Relaxed structures: NiCoPtAl3

Films of NiCoPtAl3 with (110) faces were cut to different thicknesses. Each has the bulk's composition, and bare surfaces. The in-plane lattice was held at the bulk's, and all atoms relaxed.

The (110) surface of NiCoPtAl3 (P4mm), 4.1 Å film, relaxed in PBE (VASP):
12
Lattice="9.3154 0 0 0 4.0625 0 0 0 15.0313" pbc="T T F"
Pt 7.791 0 6.407
Co 1.536 0 6.549
Al 0.096 2.031 6.467
Al 3.032 2.031 6.532
Al 6.187 2.031 6.471
Ni 4.647 0 6.629
Ni 4.647 2.031 8.402
Al 3.032 0 8.499
Co 1.536 2.031 8.482
Al 0.096 0 8.564
Al 6.187 0 8.56
Pt 7.791 2.031 8.624

The (110) surface of NiCoPtAl3 (P4mm), 6.1 Å film, relaxed in PBE (VASP):
18
Lattice="9.3154 0 0 0 4.0625 0 0 0 17.0625" pbc="T T F"
Al 0.137 2.031 6.37
Al 6.115 2.031 6.384
Pt 7.78 0 6.488
Al 3.068 2.031 6.493
Co 1.588 0 6.605
Ni 4.597 0 6.666
Al 0.136 0 8.531
Al 3.039 0 8.531
Al 6.139 0 8.531
Co 1.555 2.031 8.531
Ni 4.641 2.031 8.531
Pt 7.786 2.031 8.531
Ni 4.597 0 10.397
Co 1.588 0 10.457
Pt 7.78 0 10.575
Al 3.068 2.031 10.57
Al 0.137 2.031 10.692
Al 6.115 2.031 10.679

The (110) surface of NiCoPtAl3 (P4mm), 8.1 Å film, relaxed in PBE (VASP):
24
Lattice="9.3154 0 0 0 4.0625 0 0 0 19.0938" pbc="T T F"
Al 0.15 2.031 6.345
Al 6.11 2.031 6.419
Pt 7.793 0 6.517
Al 3.065 2.031 6.474
Co 1.617 0 6.576
Ni 4.556 0 6.656
Al 0.185 0 8.478
Al 3.029 0 8.535
Al 6.098 0 8.493
Co 1.579 2.031 8.558
Ni 4.574 2.031 8.585
Pt 7.82 2.031 8.571
Co 1.579 0 10.536
Ni 4.574 0 10.509
Pt 7.82 0 10.523
Al 0.185 2.031 10.616
Al 3.029 2.031 10.559
Al 6.098 2.031 10.601
Ni 4.556 2.031 12.438
Co 1.617 2.031 12.518
Al 3.065 0 12.62
Pt 7.793 2.031 12.577
Al 0.15 0 12.749
Al 6.11 0 12.675
